Relaxed structures: Mg6InGa5

Films of Mg6InGa5 with (010) faces were cut to different thicknesses. Each has the bulk's composition, and bare surfaces. Indices refer to the conventional cell of the ordered crystal (C2/m). On the tetragonal axes of the simpler crystal in which Ga and In aren't told apart, (010) is of the type {110}. The in-plane lattice was held at the bulk's, and all atoms relaxed.

Mg6InGa5 (C2/m), relaxed in PBEsol:
{"group": "C2/m", "cell": {"a": 9.161, "b": 12.892, "c": 4.33, "beta": 116.13}, "sites": [["Ga", "2d", 0, 0.5, 0.5], ["Ga", "4g", 0, 0.3264, 0], ["Ga", "4h", 0, 0.1649, 0.5], ["In", "2a", 0, 0, 0], ["Mg", "4i", 0.2332, 0.5, 0.2324], ["Mg", "8j", 0.2407, 0.3312, 0.7396]]}

The (010) surface of Mg6InGa5 (C2/m), 6.4 Å film, relaxed in r2SCAN:
12
Lattice="8.2557 0.0674 0 -0.1206 4.3201 0 0 0 17.4747" pbc="T T F"
Mg 1.869 2.198 6.473
Mg 6.266 2.189 6.473
Ga 0 0 6.577
Ga 4.128 0.034 6.741
Mg 1.915 0.026 8.737
Ga -0.06 2.16 8.737
In 4.068 2.194 8.737
Mg 6.22 4.361 8.737
Ga 4.128 0.034 10.733
Ga 0 0 10.898
Mg 1.869 2.198 11.002
Mg 6.266 2.189 11.002

The (010) surface of Mg6InGa5 (C2/m), 6.4 Å film, relaxed in PBEsol:
12
Lattice="8.2331 -0.0005 0 -0.1558 4.326 0 0 0 17.4747" pbc="T T F"
Mg 6.191 2.141 6.457
Mg 1.886 2.184 6.457
Ga 4.117 0 6.64
Ga 0 0 6.741
Mg 2.01 0.001 8.737
Ga -0.078 2.163 8.737
In 4.039 2.163 8.737
Mg 6.068 4.324 8.737
Ga 0 0 10.734
Ga 4.117 0 10.834
Mg 6.191 2.141 11.018
Mg 1.886 2.184 11.018

The (010) surface of Mg6InGa5 (C2/m), 12.9 Å film, relaxed in r2SCAN:
24
Lattice="8.2557 0.0674 0 -0.1206 4.3201 0 0 0 23.9207" pbc="T T F"
Mg 1.953 2.184 6.367
Mg 6.182 2.203 6.367
Ga 0 0 6.56
Ga 4.128 0.034 6.55
Ga -0.06 2.16 8.557
Mg 1.933 0.018 8.694
In 4.068 2.194 8.652
Mg 6.203 4.369 8.694
Ga 4.128 0.034 10.875
Mg 1.899 2.179 10.873
Mg 6.236 2.208 10.873
Ga 0 0 11.028
Ga 4.068 2.194 12.893
Mg 6.087 0.053 13.048
Ga -0.06 2.16 13.046
Mg 2.048 4.334 13.048
Mg 2.135 2.175 15.227
Mg 6 2.212 15.227
In 0 0 15.269
Ga 4.128 0.034 15.363
Ga -0.06 2.16 17.37
Ga 4.068 2.194 17.361
Mg 6.141 0.058 17.554
Mg 1.994 4.33 17.554

The (010) surface of Mg6InGa5 (C2/m), 12.9 Å film, relaxed in PBEsol:
24
Lattice="8.2331 -0.0005 0 -0.1558 4.326 0 0 0 23.9207" pbc="T T F"
Mg 6.177 2.145 6.373
Mg 1.9 2.181 6.373
Ga 0 0 6.612
Ga 4.117 0 6.562
Ga -0.078 2.163 8.64
Mg 1.948 0.004 8.706
In 4.039 2.163 8.655
Mg 6.129 4.322 8.706
Ga 4.117 0 10.88
Mg 1.904 2.167 10.884
Mg 6.173 2.158 10.884
Ga 0 0 10.984
Ga 4.039 2.163 12.936
Mg 6.098 0.004 13.037
Ga -0.078 2.163 13.041
Mg 1.979 4.321 13.037
Mg 2.09 2.159 15.215
Mg 5.987 2.166 15.215
In 0 0 15.266
Ga 4.117 0 15.281
Ga 4.039 2.163 17.309
Ga -0.078 2.163 17.359
Mg 6.094 0.018 17.548
Mg 1.983 4.308 17.548

The (010) surface of Mg6InGa5 (C2/m), 19.3 Å film, relaxed in r2SCAN:
36
Lattice="8.2557 0.0674 0 -0.1206 4.3201 0 0 0 30.3668" pbc="T T F"
Mg 1.883 2.192 6.426
Mg 6.252 2.195 6.426
Ga 0 0 6.618
Ga 4.128 0.034 6.594
In 4.068 2.194 8.639
Mg 1.937 0.02 8.719
Ga -0.06 2.16 8.698
Mg 6.198 4.367 8.719
Ga 4.128 0.034 10.84
Mg 1.943 2.179 10.888
Mg 6.192 2.208 10.888
Ga 0 0 11.006
Mg 6.107 0.053 13.008
Ga -0.06 2.16 13.026
Ga 4.068 2.194 12.967
Mg 2.028 4.335 13.008
In 0 0 15.183
Ga 4.128 0.034 15.183
Mg 2.139 2.176 15.183
Mg 5.996 2.212 15.183
Ga -0.06 2.16 17.341
Mg 6.107 0.053 17.359
Ga 4.068 2.194 17.4
Mg 2.028 4.335 17.359
Ga 0 0 19.361
Ga 4.128 0.034 19.527
Mg 1.943 2.179 19.479
Mg 6.192 2.208 19.479
Mg 1.937 0.02 21.648
Mg 6.198 4.367 21.648
Ga -0.06 2.16 21.668
In 4.068 2.194 21.728
Ga 0 0 23.749
Ga 4.128 0.034 23.773
Mg 1.883 2.192 23.941
Mg 6.252 2.195 23.941

The (010) surface of Mg6InGa5 (C2/m), 19.3 Å film, relaxed in PBEsol:
36
Lattice="8.2331 -0.0005 0 -0.1558 4.326 0 0 0 30.3668" pbc="T T F"
Mg 6.199 2.141 6.427
Mg 1.879 2.185 6.427
Ga 4.117 0 6.617
Ga 0 0 6.655
Mg 1.951 0.004 8.728
Ga -0.078 2.163 8.717
In 4.039 2.163 8.667
Mg 6.126 4.322 8.728
Ga 4.117 0 10.86
Mg 1.923 2.167 10.894
Mg 6.154 2.159 10.894
Ga 0 0 10.984
Mg 6.099 0.005 13.008
Ga -0.078 2.163 13.034
Ga 4.039 2.163 12.974
Mg 1.979 4.321 13.008
In 0 0 15.183
Ga 4.117 0 15.183
Mg 2.109 2.16 15.183
Mg 5.968 2.166 15.183
Ga -0.078 2.163 17.333
Mg 6.099 0.005 17.359
Ga 4.039 2.163 17.393
Mg 1.979 4.321 17.359
Ga 0 0 19.383
Ga 4.117 0 19.507
Mg 1.923 2.167 19.473
Mg 6.154 2.159 19.473
Mg 1.951 0.004 21.639
Ga -0.078 2.163 21.65
Mg 6.126 4.322 21.639
In 4.039 2.163 21.7
Ga 0 0 23.712
Ga 4.117 0 23.75
Mg 6.199 2.141 23.939
Mg 1.879 2.185 23.939
